Relaxed structures: Ta2CSe

Films of Ta2CSe with (11-20) faces were cut to different thicknesses. Each has the bulk's composition, and bare surfaces. Indices refer to the conventional cell of the ordered crystal (P-6m2). The in-plane lattice was held at the bulk's, and all atoms relaxed.

The (11-20) surface of Ta2CSe (P-6m2), 4.8 Å film, relaxed in PBE (VASP):
12
Lattice="6.6049 0 0 0 5.5077 0 0 0 16.18" pbc="T T F"
Se 0 2.688 6.065
Ta 1.99 4.471 6.639
Ta 4.614 4.471 6.639
C 3.302 2.891 6.721
C 3.302 0.038 8.09
Se 0 0.073 8.09
Ta 1.921 1.947 8.09
Ta 4.684 1.947 8.09
C 3.302 2.891 9.459
Ta 1.99 4.471 9.541
Ta 4.614 4.471 9.541
Se 0 2.688 10.115

The (11-20) surface of Ta2CSe (P-6m2), 6.4 Å film, relaxed in PBE (VASP):
16
Lattice="6.6049 0 0 0 5.5077 0 0 0 17.7699" pbc="T T F"
Se 0 2.675 6.052
Ta 1.98 4.462 6.694
Ta 4.625 4.462 6.694
C 3.302 2.918 6.813
Se 0 0.05 8.021
C 3.302 0.024 8.1
Ta 1.907 1.883 8.071
Ta 4.698 1.883 8.071
Se 0 2.804 9.749
C 3.302 2.778 9.67
Ta 1.907 4.637 9.699
Ta 4.698 4.637 9.699
C 3.302 0.164 10.957
Ta 1.98 1.708 11.076
Ta 4.625 1.708 11.076
Se 0 5.429 11.718

The (11-20) surface of Ta2CSe (P-6m2), 7.9 Å film, relaxed in PBE (VASP):
20
Lattice="6.6049 0 0 0 5.5077 0 0 0 19.3599" pbc="T T F"
Se 0 2.688 6.035
Ta 1.985 4.447 6.693
Ta 4.62 4.447 6.693
C 3.302 2.897 6.818
Se 0 0.048 7.988
C 3.302 0.028 8.126
Ta 1.911 1.879 8.092
Ta 4.694 1.879 8.092
C 3.302 2.73 9.68
Se 0 2.793 9.68
Ta 1.899 4.628 9.68
Ta 4.706 4.628 9.68
C 3.302 0.028 11.234
Ta 1.911 1.879 11.268
Ta 4.694 1.879 11.268
Se 0 0.048 11.372
C 3.302 2.897 12.542
Ta 1.985 4.447 12.667
Ta 4.62 4.447 12.667
Se 0 2.688 13.325

The (11-20) surface of Ta2CSe (P-6m2), 9.5 Å film, relaxed in PBE (VASP):
24
Lattice="6.6049 0 0 0 5.5077 0 0 0 20.9499" pbc="T T F"
Se 0 2.681 6.038
Ta 1.988 4.448 6.692
Ta 4.617 4.448 6.692
C 3.302 2.896 6.819
Se 0 0.042 7.978
C 3.302 0.018 8.136
Ta 1.917 1.869 8.079
Ta 4.688 1.869 8.079
Se 0 2.781 9.653
C 3.302 2.756 9.699
Ta 1.902 4.619 9.695
Ta 4.703 4.619 9.695
Se 0 0.027 11.297
C 3.302 0.002 11.251
Ta 1.902 1.865 11.255
Ta 4.703 1.865 11.255
C 3.302 2.772 12.814
Ta 1.917 4.622 12.871
Ta 4.688 4.622 12.871
Se 0 2.796 12.972
C 3.302 0.143 14.131
Ta 1.988 1.694 14.258
Ta 4.617 1.694 14.258
Se 0 5.435 14.911
